Relaxed structures: In6Se7

In In6Se7, every In atom was replaced by Al or Ga. Each began in the structure of In6Se7, and the atoms and the lattice relaxed within its symmetry.

In6Se7 (P21/m), relaxed in r2SCAN+rVV10 (VASP):
{"group": "P2_1/m", "cell": {"a": 9.47, "b": 4.077, "c": 17.707, "beta": 100.79}, "sites": [["In", "2e", 0.0167, 0.75, 0.6049], ["In", "2e", 0.067, 0.75, 0.1247], ["In", "2e", 0.1818, 0.25, 0.8126], ["In", "2e", 0.3278, 0.75, 0.4673], ["In", "2e", 0.3528, 0.25, 0.0471], ["In", "2e", 0.4696, 0.75, 0.2728], ["Se", "2e", 0.1223, 0.75, 0.3412], ["Se", "2e", 0.1638, 0.75, 0.9933], ["Se", "2e", 0.1697, 0.25, 0.5327], ["Se", "2e", 0.2429, 0.75, 0.7263], ["Se", "2e", 0.245, 0.25, 0.1805], ["Se", "2e", 0.4447, 0.25, 0.9076], ["Se", "2e", 0.469, 0.25, 0.4067]]}

Al6Se7 (P21/m), relaxed in PBEsol (Quantum ESPRESSO):
{"group": "P2_1/m", "cell": {"a": 8.721, "b": 3.787, "c": 16.504, "beta": 100.32}, "sites": [["Al", "2e", 0.0159, 0.75, 0.6072], ["Al", "2e", 0.0541, 0.75, 0.1187], ["Al", "2e", 0.1869, 0.25, 0.811], ["Al", "2e", 0.327, 0.75, 0.4679], ["Al", "2e", 0.3537, 0.25, 0.0459], ["Al", "2e", 0.4394, 0.75, 0.2724], ["Se", "2e", 0.1246, 0.75, 0.3402], ["Se", "2e", 0.1635, 0.75, 0.9898], ["Se", "2e", 0.1665, 0.25, 0.5303], ["Se", "2e", 0.2357, 0.25, 0.1755], ["Se", "2e", 0.2448, 0.75, 0.7253], ["Se", "2e", 0.4492, 0.25, 0.9072], ["Se", "2e", 0.4679, 0.25, 0.4072]]}

Al6Se7 (P21/m), relaxed in r2SCAN+rVV10 (VASP):
{"group": "P2_1/m", "cell": {"a": 8.813, "b": 3.792, "c": 16.751, "beta": 100.33}, "sites": [["Al", "2e", 0.0157, 0.75, 0.604], ["Al", "2e", 0.0769, 0.75, 0.1294], ["Al", "2e", 0.1805, 0.25, 0.8165], ["Al", "2e", 0.3295, 0.75, 0.4679], ["Al", "2e", 0.3557, 0.25, 0.0489], ["Al", "2e", 0.4729, 0.75, 0.2764], ["Se", "2e", 0.1251, 0.75, 0.3472], ["Se", "2e", 0.1679, 0.25, 0.5323], ["Se", "2e", 0.1699, 0.75, 0.9997], ["Se", "2e", 0.2284, 0.75, 0.7298], ["Se", "2e", 0.2521, 0.25, 0.1819], ["Se", "2e", 0.4409, 0.25, 0.909], ["Se", "2e", 0.4701, 0.25, 0.4094]]}

Al6Se7 (P21/m), relaxed in LDA (CP2K):
{"group": "P2_1/m", "cell": {"a": 8.676, "b": 3.764, "c": 16.422, "beta": 100.37}, "sites": [["Al", "2e", 0.0159, 0.75, 0.6072], ["Al", "2e", 0.0537, 0.75, 0.1189], ["Al", "2e", 0.1864, 0.25, 0.8109], ["Al", "2e", 0.327, 0.75, 0.4681], ["Al", "2e", 0.3543, 0.25, 0.0464], ["Al", "2e", 0.439, 0.75, 0.2727], ["Se", "2e", 0.1247, 0.75, 0.3407], ["Se", "2e", 0.1638, 0.75, 0.9906], ["Se", "2e", 0.1665, 0.25, 0.5302], ["Se", "2e", 0.2356, 0.25, 0.1755], ["Se", "2e", 0.2444, 0.75, 0.7254], ["Se", "2e", 0.4484, 0.25, 0.9074], ["Se", "2e", 0.4679, 0.25, 0.4074]]}

Ga6Se7 (P21/m), unstable to distortion according to a learned potential, relaxed in PBEsol (Quantum ESPRESSO):
{"group": "P2_1/m", "cell": {"a": 8.781, "b": 3.826, "c": 16.596, "beta": 99.8}, "sites": [["Ga", "2e", 0.0155, 0.75, 0.5978], ["Ga", "2e", 0.0799, 0.75, 0.1333], ["Ga", "2e", 0.174, 0.25, 0.8204], ["Ga", "2e", 0.3373, 0.75, 0.4607], ["Ga", "2e", 0.3528, 0.25, 0.0505], ["Ga", "2e", 0.4981, 0.75, 0.2691], ["Se", "2e", 0.123, 0.75, 0.3449], ["Se", "2e", 0.1657, 0.75, 0.999], ["Se", "2e", 0.1734, 0.25, 0.5362], ["Se", "2e", 0.2287, 0.75, 0.7329], ["Se", "2e", 0.2531, 0.25, 0.188], ["Se", "2e", 0.4407, 0.25, 0.9075], ["Se", "2e", 0.483, 0.25, 0.4062]]}

Ga6Se7 (P21/m), unstable to distortion according to a learned potential, relaxed in LDA (CP2K):
{"group": "P2_1/m", "cell": {"a": 8.733, "b": 3.802, "c": 16.486, "beta": 99.78}, "sites": [["Ga", "2e", 0.0163, 0.75, 0.5986], ["Ga", "2e", 0.0803, 0.75, 0.1347], ["Ga", "2e", 0.1739, 0.25, 0.8202], ["Ga", "2e", 0.336, 0.75, 0.4611], ["Ga", "2e", 0.3533, 0.25, 0.0513], ["Ga", "2e", 0.4986, 0.75, 0.2701], ["Se", "2e", 0.1223, 0.75, 0.3444], ["Se", "2e", 0.1657, 0.75, 0], ["Se", "2e", 0.1737, 0.25, 0.5357], ["Se", "2e", 0.23, 0.75, 0.7326], ["Se", "2e", 0.2536, 0.25, 0.1891], ["Se", "2e", 0.4405, 0.25, 0.9072], ["Se", "2e", 0.4819, 0.25, 0.4058]]}
